Relaxed structures: CsKPdH2

Films of CsKPdH2 with (110) faces were cut to different thicknesses. Each has the bulk's composition, and bare surfaces. The in-plane lattice was held at the bulk's, and all atoms relaxed.

The (110) surface of CsKPdH2 (I4mm), 6.0 Å film, relaxed in HSE06 (VASP):
10
Lattice="6.1477 0 0 -3.0738 6.6335 0 0 0 15.9964" pbc="T T F"
Cs 0 6.612 6.161
H 3.074 3.12 6.581
Pd 3.074 4.808 6.624
H 3.074 6.531 6.647
K 0 2.929 6.691
K 3.074 2.929 9.306
H 0 6.531 9.35
H 0 3.12 9.415
Pd 0 4.808 9.373
Cs 3.074 6.612 9.836

The (110) surface of CsKPdH2 (I4mm), 6.0 Å film, relaxed in PBEsol (GPAW):
10
Lattice="5.9929 0 0 -2.9964 6.4744 0 0 0 15.9964" pbc="T T F"
Cs 0 6.415 6.15
H 2.996 3.047 6.615
K 0 2.819 6.696
Pd 2.996 4.719 6.742
H 2.996 6.425 6.775
H 0 6.425 9.222
K 2.996 2.819 9.3
Pd 0 4.719 9.255
H 0 3.047 9.382
Cs 2.996 6.415 9.846

The (110) surface of CsKPdH2 (I4mm), 6.0 Å film, relaxed in r2SCAN (VASP):
10
Lattice="6.1112 0 0 -3.0556 6.5581 0 0 0 15.9964" pbc="T T F"
Cs 0 6.512 6.122
H 3.056 3.088 6.59
K 0 2.882 6.692
Pd 3.056 4.766 6.683
H 3.056 6.48 6.718
K 3.056 2.882 9.304
Pd 0 4.766 9.314
H 0 6.48 9.278
H 0 3.088 9.406
Cs 3.056 6.512 9.875

The (110) surface of CsKPdH2 (I4mm), 6.0 Å film, relaxed in LDA (SIESTA):
10
Lattice="5.8879 0 0 -2.944 6.2484 0 0 0 15.9964" pbc="T T F"
Cs 0 6.182 6.185
H 2.944 2.897 6.611
K 0 2.706 6.73
H 0 0.013 6.813
Pd 2.944 4.561 6.773
H 2.944 0.013 9.184
Pd 0 4.561 9.223
K 2.944 2.706 9.267
H 0 2.897 9.385
Cs 2.944 6.182 9.811

The (110) surface of CsKPdH2 (I4mm), 9.0 Å film, relaxed in HSE06 (VASP):
15
Lattice="6.1477 0 0 -3.0738 6.6335 0 0 0 18.9929" pbc="T T F"
Cs 3.074 0.063 6.089
H 3.074 6.425 6.313
Pd 3.074 4.719 6.499
K 0 3.039 6.74
H 3.074 3.045 6.687
K 3.074 3.043 9.496
H 0 3.142 9.496
Pd 0 4.838 9.496
H 0 6.548 9.496
Cs 3.074 6.587 9.496
K 0 3.039 12.253
H 3.074 3.045 12.306
Pd 3.074 4.719 12.494
H 3.074 6.425 12.68
Cs 3.074 0.063 12.904

The (110) surface of CsKPdH2 (I4mm), 9.0 Å film, relaxed in PBEsol (GPAW):
15
Lattice="5.9929 0 0 -2.9964 6.4744 0 0 0 18.9929" pbc="T T F"
Cs 2.996 0.02 6.202
H 2.996 6.324 6.389
Pd 2.996 4.633 6.602
K 0 2.921 6.768
H 2.996 2.968 6.755
H 0 3.049 9.496
K 2.996 2.96 9.496
Pd 0 4.73 9.496
H 0 6.428 9.496
Cs 2.996 6.429 9.496
K 0 2.921 12.225
H 2.996 2.968 12.238
Pd 2.996 4.633 12.391
H 2.996 6.324 12.604
Cs 2.996 0.02 12.791

The (110) surface of CsKPdH2 (I4mm), 9.0 Å film, relaxed in r2SCAN (VASP):
15
Lattice="6.1112 0 0 -3.0556 6.5581 0 0 0 18.9929" pbc="T T F"
Cs 3.056 0.029 6.109
H 3.056 6.368 6.333
Pd 3.056 4.671 6.543
K 0 2.986 6.748
H 3.056 3.005 6.723
K 3.056 3.022 9.496
H 0 3.109 9.496
Pd 0 4.795 9.496
H 0 6.5 9.496
Cs 3.056 6.527 9.496
K 0 2.986 12.244
H 3.056 3.005 12.27
Pd 3.056 4.671 12.449
H 3.056 6.368 12.659
Cs 3.056 0.029 12.883

The (110) surface of CsKPdH2 (I4mm), 9.0 Å film, relaxed in LDA (SIESTA):
15
Lattice="5.8879 0 0 -2.944 6.2484 0 0 0 18.9929" pbc="T T F"
Cs 0 6.236 6.316
H 2.944 6.188 6.427
Pd 2.944 4.502 6.675
K 0 2.754 6.819
H 2.944 2.844 6.824
H 2.944 0.025 9.496
K 2.944 2.82 9.496
H 0 2.907 9.496
Pd 0 4.577 9.496
Cs 2.944 6.199 9.496
K 0 2.754 12.173
H 2.944 2.844 12.169
Pd 2.944 4.502 12.318
H 2.944 6.188 12.566
Cs 0 6.236 12.677

The (110) surface of CsKPdH2 (I4mm), 12.0 Å film, relaxed in HSE06 (VASP):
20
Lattice="6.1477 0 0 -3.0738 6.6335 0 0 0 21.9893" pbc="T T F"
Cs 3.074 0.062 6.025
H 3.074 6.413 6.302
Pd 3.074 4.708 6.503
K 0 3.031 6.735
H 3.074 3.037 6.706
H 0 6.509 9.27
Pd 0 4.802 9.423
K 3.074 3.075 9.521
Cs 3.074 6.614 9.464
H 0 3.118 9.568
H 3.074 3.118 12.421
K 0 3.075 12.468
Cs 0 6.614 12.526
Pd 3.074 4.802 12.567
H 3.074 6.509 12.72
H 0 3.037 15.283
K 3.074 3.031 15.254
Pd 0 4.708 15.486
H 0 6.413 15.688
Cs 0 0.062 15.964

The (110) surface of CsKPdH2 (I4mm), 12.0 Å film, relaxed in PBEsol (GPAW):
20
Lattice="5.9929 0 0 -2.9964 6.4744 0 0 0 21.9893" pbc="T T F"
Cs 2.996 0.007 6.117
H 2.996 6.327 6.478
Pd 2.996 4.633 6.677
K 0 2.884 6.803
H 2.996 2.966 6.807
H 0 6.396 9.215
Pd 0 4.705 9.398
H 0 3.039 9.594
K 2.996 2.979 9.558
Cs 2.996 6.441 9.566
K 0 2.979 12.431
H 2.996 3.039 12.395
Cs 0 6.441 12.423
Pd 2.996 4.705 12.592
H 2.996 6.396 12.774
K 2.996 2.884 15.186
H 0 2.966 15.183
Pd 0 4.633 15.312
H 0 6.327 15.511
Cs 0 0.007 15.872

The (110) surface of CsKPdH2 (I4mm), 12.0 Å film, relaxed in r2SCAN (VASP):
20
Lattice="6.1112 0 0 -3.0556 6.5581 0 0 0 21.9893" pbc="T T F"
Cs 3.056 0.025 6.023
H 3.056 6.36 6.361
Pd 3.056 4.662 6.579
K 0 2.965 6.763
H 3.056 2.997 6.759
H 0 6.458 9.226
Pd 0 4.76 9.405
K 3.056 3.043 9.542
Cs 3.056 6.542 9.51
H 0 3.088 9.586
K 0 3.043 12.447
H 3.056 3.088 12.403
Cs 0 6.542 12.479
Pd 3.056 4.76 12.584
H 3.056 6.458 12.763
H 0 2.997 15.23
K 3.056 2.965 15.227
Pd 0 4.662 15.41
H 0 6.36 15.629
Cs 0 0.025 15.966

The (110) surface of CsKPdH2 (I4mm), 12.0 Å film, relaxed in LDA (SIESTA):
20
Lattice="5.8879 0 0 -2.944 6.2484 0 0 0 21.9893" pbc="T T F"
Cs 0 6.228 6.205
H 2.944 6.186 6.585
Pd 2.944 4.496 6.798
K 0 2.727 6.914
H 2.944 2.833 6.9
H 2.944 0.003 9.193
Pd 0 4.566 9.415
K 2.944 2.816 9.584
Cs 2.944 6.2 9.631
H 0 2.914 9.653
H 2.944 2.914 12.336
K 0 2.816 12.405
Cs 0 6.2 12.358
Pd 2.944 4.566 12.575
H 0 0.003 12.797
K 2.944 2.727 15.076
H 0 2.833 15.089
Pd 0 4.496 15.191
H 0 6.186 15.404
Cs 2.944 6.228 15.784
